MoVPt2Te8 (P2)

MoVPt2Te8 was built from MoVPt2Se8 (P2; itself made from PtSe2 by substitution) by replacing Se by Te.

How was it computed?
The geometry is from r2SCAN+rVV10 (VASP, 500 eV cutoff) under symmetry constraints. Values from rev-vdW-DF2 (VASP) follow a separate relaxation.

Computing times, on virtual CPUs of a shared AMD EPYC server
Method | k-points | One run
r2SCAN+rVV10 (VASP) | 5×4×5 | not given
rev-vdW-DF2 (VASP) | 5×4×5 | not given
MS-B86bl (VASP) | 5×4×5 | not given
HSE06 (VASP) | 3×2×3 | not given
PBEsol+DMFT (w2dynamics) | 6×6×6 | 19 min on 16 CPUs
One run is the wall time to compute the 12-atom cell from scratch, at fixed geometry with those k-points, plus any analysis of its bands, orbitals and charges, which differs between methods. DMFT's k-points and times are for primitive cells, which can have fewer atoms, and one run covers its bands and all the iterations of its loop.

r2SCAN+rVV10 tends to overstate a metal's moments. The density of states is a broadened average over interpolated bands, and can be 20% or more from the value at the Fermi level itself. The spins were started parallel, and another order may lie lower.

Where are the atoms?
The crystal is monoclinic, P2 (No. 3), with a = 6.295 Å, b = 7.463 Å, c = 6.745 Å, β = 90.8°. Its sites are V 1a (0, 0.296, 0); Te 2e (0.216, 0.744, 0.661), 2e (0.221, 0.007, 0.160), 2e (0.284, 0.245, 0.691), 2e (0.276, 0.505, 0.188); Mo 1b (0, 0.445, 1/2); Pt 1b (0, 0.023, 1/2), 1a (0, 0.734, 0).

What does the calculation predict?
Property | Method and value
Formation energy (eV/atom) | rev-vdW-DF2 gives −0.251
Spin moment per atom (μB) | rev-vdW-DF2 gives 0.04
Volume per atom (Å³) | rev-vdW-DF2 gives 25.80
Density of states within 0.4 eV of E_F (states/eV per atom) | rev-vdW-DF2 gives 0.48

Dynamical mean-field theory (PBEsol+DMFT in w2dynamics; U = 3.2 eV and J = 0.53 eV on Mo d; U = 4.9 eV and J = 0.64 eV on V d; a static U of 2 eV on Te p) describes the paramagnet at 600 K. Such results depend on U and J, and some true Mott insulators stay metals. The paramagnet is a metal whose quasiparticles are damped, so its mass enhancement is rough. It has a mass enhancement of 1.8 and unscreened d moments of up to 1.1 μB.